Relaxed structures: LiBaGaF6

A uniaxial stress strained LiBaGaF6 along [0001]. Positive strain is tensile. The atoms and the rest of the lattice relaxed, so that the only stress is the imposed one.

LiBaGaF6 (P-31c), -0.5% uniaxial strain along [0001], relaxed in PBE (VASP):
{"group": "P-31c", "cell": {"a": 5.335, "c": 11.125}, "sites": [["Ba", "2b", 0, 0, 0], ["F", "12i", 0.0191, 0.3912, 0.6504], ["Ga", "2d", "1/3", "2/3", 0.75], ["Li", "2c", "1/3", "2/3", 0.25]]}

LiBaGaF6 (P-31c), +0.5% uniaxial strain along [0001], relaxed in PBE (VASP):
{"group": "P-31c", "cell": {"a": 5.318, "c": 11.237}, "sites": [["Ba", "2b", 0, 0, 0], ["F", "12i", 0.0189, 0.3902, 0.651], ["Ga", "2d", "1/3", "2/3", 0.75], ["Li", "2c", "1/3", "2/3", 0.25]]}

LiBaGaF6 (P-31c), +1% uniaxial strain along [0001], relaxed in PBE (VASP):
{"group": "P-31c", "cell": {"a": 5.309, "c": 11.293}, "sites": [["Ba", "2b", 0, 0, 0], ["F", "12i", 0.0188, 0.3897, 0.6513], ["Ga", "2d", "1/3", "2/3", 0.75], ["Li", "2c", "1/3", "2/3", 0.25]]}

LiBaGaF6 (P-31c), +1% uniaxial strain along [0001], other dimensions held, relaxed in PBE (VASP):
{"group": "P-31c", "cell": {"a": 5.326, "c": 11.293}, "sites": [["Ba", "2b", 0, 0, 0], ["F", "12i", 0.0196, 0.3898, 0.6514], ["Ga", "2d", "1/3", "2/3", 0.75], ["Li", "2c", "1/3", "2/3", 0.25]]}
